Relaxed structures: SiSn

In SiSn, a fraction x of the Sn atoms was replaced by Ge. Every composition used one cell of 12 atoms with 6 of these sites, and the atoms and the lattice relaxed.

SiSn (P63mc), relaxed in PBE (CP2K):
{"group": "P6_3mc", "cell": {"a": 4.288, "c": 7.07}, "sites": [["Si", "2b", "1/3", "2/3", 0.8751], ["Sn", "2b", "1/3", "2/3", 0.5009]]}

Si6Sn5Ge (P31m), relaxed in PBEsol (VASP):
{"group": "P31m", "cell": {"a": 7.219, "c": 6.874}, "sites": [["Ge", "1a", 0, 0, 0.9995], ["Si", "1a", 0, 0, 0.3523], ["Si", "2b", "1/3", "2/3", 0.3791], ["Si", "3c", 0, 0.3149, 0.8799], ["Sn", "2b", "1/3", "2/3", 0.0012], ["Sn", "3c", 0, 0.3272, 0.5012]]}

Si6Sn5Ge (P31m), relaxed in PBE (CP2K):
{"group": "P31m", "cell": {"a": 7.33, "c": 6.977}, "sites": [["Ge", "1a", 0, 0, 0.0004], ["Si", "1a", 0, 0, 0.647], ["Si", "2b", "1/3", "2/3", 0.6208], ["Si", "3c", 0, 0.6849, 0.1202], ["Sn", "2b", "1/3", "2/3", 0.9984], ["Sn", "3c", 0, 0.6726, 0.4992]]}

Si2SnGe (Cm), relaxed in PBEsol (VASP):
{"group": "Cm", "cell": {"a": 7.03, "b": 12.178, "c": 6.696, "beta": 90.01}, "sites": [["Ge", "2a", 0.3254, 0, 0.4996], ["Ge", "4b", 0.1714, 0.1639, 0.9999], ["Si", "2a", 0.1461, 0.5, 0.6119], ["Si", "2a", 0.3163, 0, 0.1368], ["Si", "4b", 0.1737, 0.1573, 0.6386], ["Si", "4b", 0.3451, 0.3238, 0.1116], ["Sn", "2a", 0.1636, 0.5, 0.9984], ["Sn", "4b", 0.3341, 0.3306, 0.4985]]}

Si2SnGe (Cm), relaxed in PBE (CP2K):
{"group": "Cm", "cell": {"a": 7.133, "b": 12.357, "c": 6.794, "beta": 90.0}, "sites": [["Ge", "2a", 0.174, 0.5, 0.4999], ["Ge", "4b", 0.3292, 0.3361, 0.0003], ["Si", "2a", 0.1839, 0.5, 0.8634], ["Si", "2a", 0.3532, 0, 0.388], ["Si", "4b", 0.1555, 0.176, 0.8881], ["Si", "4b", 0.3259, 0.3425, 0.3618], ["Sn", "2a", 0.3369, 0, 0.002], ["Sn", "4b", 0.1654, 0.1694, 0.5012]]}

Si6SnGe5 (P31m), relaxed in PBEsol (VASP):
{"group": "P31m", "cell": {"a": 6.845, "c": 6.526}, "sites": [["Ge", "2b", "1/3", "2/3", 0.4991], ["Ge", "3c", 0, 0.3384, 0.9992], ["Si", "1a", 0, 0, 0.1033], ["Si", "2b", "1/3", "2/3", 0.1286], ["Si", "3c", 0, 0.3526, 0.6298], ["Sn", "1a", 0, 0, 0.4984]]}

Si6SnGe5 (P31m), relaxed in PBE (CP2K):
{"group": "P31m", "cell": {"a": 6.941, "c": 6.618}, "sites": [["Ge", "2b", "1/3", "2/3", 0.4995], ["Ge", "3c", 0, 0.6616, 0.999], ["Si", "1a", 0, 0, 0.1039], ["Si", "2b", "1/3", "2/3", 0.1285], ["Si", "3c", 0, 0.6478, 0.6295], ["Sn", "1a", 0, 0, 0.4986]]}
